Relaxed structures: Ge2SbAsTe5

One point defect at a time was put into Ge2SbAsTe5: Ge vacancy (site 2 of 2); Sb-on-As antisite. The perfect cell has 36 atoms. Its lattice was held, and the atoms relaxed.

A neutral Ge vacancy (site 2 of 2) in Ge2SbAsTe5 (P3m1), 36-atom cell, relaxed in rev-vdW-DF2 (VASP):
{"group": "P3m1", "cell": {"a": 8.425, "c": 16.895}, "sites": [["As", "1a", 0, 0, 0.8042], ["As", "3d", 0.003, 0.5015, 0.8249], ["Ge", "1c", "2/3", "1/3", 0.5846], ["Ge", "3d", 0.1668, 0.3336, 0.6106], ["Ge", "3d", 0.3306, 0.1653, 0.3993], ["Sb", "1a", 0, 0, 0.1966], ["Sb", "3d", 0.5008, 0.0017, 0.1744], ["Te", "1a", 0, 0, 0.5038], ["Te", "1b", "1/3", "2/3", 0.0704], ["Te", "1b", "1/3", "2/3", 0.7114], ["Te", "1c", "2/3", "1/3", 0.2972], ["Te", "1c", "2/3", "1/3", 0.9151], ["Te", "3d", 0.0035, 0.5018, 0.5013], ["Te", "3d", 0.1662, 0.3323, 0.9109], ["Te", "3d", 0.1702, 0.3403, 0.3009], ["Te", "3d", 0.3261, 0.1631, 0.0739], ["Te", "3d", 0.3316, 0.1658, 0.7088]]}

A neutral Sb-on-As antisite in Ge2SbAsTe5 (P3m1), 36-atom cell, relaxed in rev-vdW-DF2 (VASP):
{"group": "P3m1", "cell": {"a": 8.425, "c": 16.895}, "sites": [["As", "3d", 0.0028, 0.5014, 0.8191], ["Ge", "1b", "1/3", "2/3", 0.3964], ["Ge", "1c", "2/3", "1/3", 0.6008], ["Ge", "3d", 0.1662, 0.3325, 0.6088], ["Ge", "3d", 0.3342, 0.1671, 0.402], ["Sb", "1a", 0, 0, 0.1758], ["Sb", "1a", 0, 0, 0.8153], ["Sb", "3d", 0.5001, 0.0002, 0.1803], ["Te", "1a", 0, 0, 0.5036], ["Te", "1b", "1/3", "2/3", 0.0777], ["Te", "1b", "1/3", "2/3", 0.7085], ["Te", "1c", "2/3", "1/3", 0.3012], ["Te", "1c", "2/3", "1/3", 0.9081], ["Te", "3d", 0.0023, 0.5012, 0.5022], ["Te", "3d", 0.1658, 0.3317, 0.2997], ["Te", "3d", 0.1738, 0.3475, 0.9126], ["Te", "3d", 0.3349, 0.1674, 0.0743], ["Te", "3d", 0.3421, 0.171, 0.7052]]}
